Relaxed structures: MgVO2

In MgVO2, one Mg atom in 8 was replaced by Na, Ca or Sr. All runs used one cell of 32 atoms, in which the atoms and the lattice relaxed.

MgVO2 (I41/amd), spin-polarized, relaxed in r2SCAN:
{"group": "I4_1/amd", "origin": 2, "cell": {"a": 6.029, "c": 8.452}, "sites": [["Mg", "8c", 0, 0, 0], ["O", "16h", 0, 0.0068, 0.7551], ["V", "8d", 0, 0, 0.5]]}

MgVO2 (I41/amd), spin-polarized, relaxed in PBEsol:
{"group": "I4_1/amd", "origin": 2, "cell": {"a": 5.985, "c": 8.359}, "sites": [["Mg", "8c", 0, 0, 0], ["O", "16h", 0, 0.0052, 0.755], ["V", "8d", 0, 0, 0.5]]}

Na substituting for Mg in MgVO2 (I41/amd), 1 in 8, spin-polarized, relaxed in r2SCAN:
{"group": "P2/m", "cell": {"a": 6.007, "b": 6.033, "c": 8.499, "beta": 90.15}, "sites": [["Mg", "1d", 0.5, 0, 0], ["Mg", "1f", 0, 0.5, 0.5], ["Mg", "1h", 0.5, 0.5, 0.5], ["Mg", "4o", 0.2483, 0.2482, 0.7522], ["Na", "1a", 0, 0, 0], ["O", "2m", 0.0067, 0, 0.7433], ["O", "2m", 0.4944, 0, 0.7541], ["O", "2n", 0.0058, 0.5, 0.7458], ["O", "2n", 0.4946, 0.5, 0.7454], ["O", "4o", 0.2505, 0.2564, 0.5045], ["O", "4o", 0.2617, 0.2567, 0.9954], ["V", "1b", 0, 0.5, 0], ["V", "1c", 0, 0, 0.5], ["V", "1e", 0.5, 0.5, 0], ["V", "1g", 0.5, 0, 0.5], ["V", "4o", 0.2487, 0.249, 0.2488]]}

Na substituting for Mg in MgVO2 (I41/amd), 1 in 8, spin-polarized, relaxed in PBEsol:
{"group": "P2/m", "cell": {"a": 5.979, "b": 5.972, "c": 8.401, "beta": 90.01}, "sites": [["Mg", "1a", 0, 0, 0], ["Mg", "1f", 0, 0.5, 0.5], ["Mg", "1h", 0.5, 0.5, 0.5], ["Mg", "4o", 0.2525, 0.2482, 0.7528], ["Na", "1d", 0.5, 0, 0], ["O", "2m", 0.0049, 0, 0.7541], ["O", "2m", 0.4962, 0, 0.7437], ["O", "2n", 0.0057, 0.5, 0.7453], ["O", "2n", 0.4963, 0.5, 0.7457], ["O", "4o", 0.2398, 0.2567, 0.9961], ["O", "4o", 0.2498, 0.2546, 0.5049], ["V", "1b", 0, 0.5, 0], ["V", "1c", 0, 0, 0.5], ["V", "1e", 0.5, 0.5, 0], ["V", "1g", 0.5, 0, 0.5], ["V", "4o", 0.2506, 0.2495, 0.2487]]}

Ca substituting for Mg in MgVO2 (I41/amd), 1 in 8, spin-polarized, relaxed in r2SCAN:
{"group": "P2/m", "cell": {"a": 6.099, "b": 6.069, "c": 8.532, "beta": 90.43}, "sites": [["Ca", "1g", 0.5, 0, 0.5], ["Mg", "1b", 0, 0.5, 0], ["Mg", "1c", 0, 0, 0.5], ["Mg", "1e", 0.5, 0.5, 0], ["Mg", "4o", 0.2465, 0.2521, 0.7526], ["O", "2m", 0.0049, 0, 0.7452], ["O", "2m", 0.4899, 0, 0.7588], ["O", "2n", 0.004, 0.5, 0.7568], ["O", "2n", 0.4925, 0.5, 0.7551], ["O", "4o", 0.2382, 0.2557, 0.5066], ["O", "4o", 0.2491, 0.2572, 0.9961], ["V", "1a", 0, 0, 0], ["V", "1d", 0.5, 0, 0], ["V", "1f", 0, 0.5, 0.5], ["V", "1h", 0.5, 0.5, 0.5], ["V", "4o", 0.2504, 0.2508, 0.2494]]}

Ca substituting for Mg in MgVO2 (I41/amd), 1 in 8, spin-polarized, relaxed in PBEsol:
{"group": "P2/m", "cell": {"a": 6.047, "b": 6.019, "c": 8.434, "beta": 90.61}, "sites": [["Ca", "1g", 0.5, 0, 0.5], ["Mg", "1b", 0, 0.5, 0], ["Mg", "1c", 0, 0, 0.5], ["Mg", "1e", 0.5, 0.5, 0], ["Mg", "4o", 0.2467, 0.2515, 0.7522], ["O", "2m", 0.003, 0, 0.7453], ["O", "2m", 0.4901, 0, 0.7596], ["O", "2n", 0.002, 0.5, 0.7554], ["O", "2n", 0.4931, 0.5, 0.755], ["O", "4o", 0.237, 0.2579, 0.5069], ["O", "4o", 0.2496, 0.2552, 0.9964], ["V", "1a", 0, 0, 0], ["V", "1d", 0.5, 0, 0], ["V", "1f", 0, 0.5, 0.5], ["V", "1h", 0.5, 0.5, 0.5], ["V", "4o", 0.2514, 0.2504, 0.2503]]}

Sr substituting for Mg in MgVO2 (I41/amd), 1 in 8, spin-polarized, relaxed in r2SCAN:
{"group": "P2/m", "cell": {"a": 6.15, "b": 6.112, "c": 8.597, "beta": 90.52}, "sites": [["Mg", "1b", 0, 0.5, 0], ["Mg", "1c", 0, 0, 0.5], ["Mg", "1e", 0.5, 0.5, 0], ["Mg", "4o", 0.2448, 0.2536, 0.7544], ["O", "2m", 0.0044, 0, 0.7456], ["O", "2m", 0.489, 0, 0.7661], ["O", "2n", 0.0033, 0.5, 0.7581], ["O", "2n", 0.4929, 0.5, 0.7553], ["O", "4o", 0.2317, 0.263, 0.5073], ["O", "4o", 0.2484, 0.2574, 0.9966], ["Sr", "1g", 0.5, 0, 0.5], ["V", "1a", 0, 0, 0], ["V", "1d", 0.5, 0, 0], ["V", "1f", 0, 0.5, 0.5], ["V", "1h", 0.5, 0.5, 0.5], ["V", "4o", 0.2492, 0.2516, 0.2483]]}

Sr substituting for Mg in MgVO2 (I41/amd), 1 in 8, spin-polarized, relaxed in PBEsol:
{"group": "P2/m", "cell": {"a": 6.097, "b": 6.059, "c": 8.498, "beta": 90.7}, "sites": [["Mg", "1b", 0, 0.5, 0], ["Mg", "1c", 0, 0, 0.5], ["Mg", "1e", 0.5, 0.5, 0], ["Mg", "4o", 0.2455, 0.2529, 0.7536], ["O", "2m", 0.0029, 0, 0.7455], ["O", "2m", 0.489, 0, 0.7671], ["O", "2n", 0.0014, 0.5, 0.756], ["O", "2n", 0.4934, 0.5, 0.7553], ["O", "4o", 0.2302, 0.2654, 0.5077], ["O", "4o", 0.2491, 0.2552, 0.9968], ["Sr", "1g", 0.5, 0, 0.5], ["V", "1a", 0, 0, 0], ["V", "1d", 0.5, 0, 0], ["V", "1f", 0, 0.5, 0.5], ["V", "1h", 0.5, 0.5, 0.5], ["V", "4o", 0.25, 0.2511, 0.2492]]}
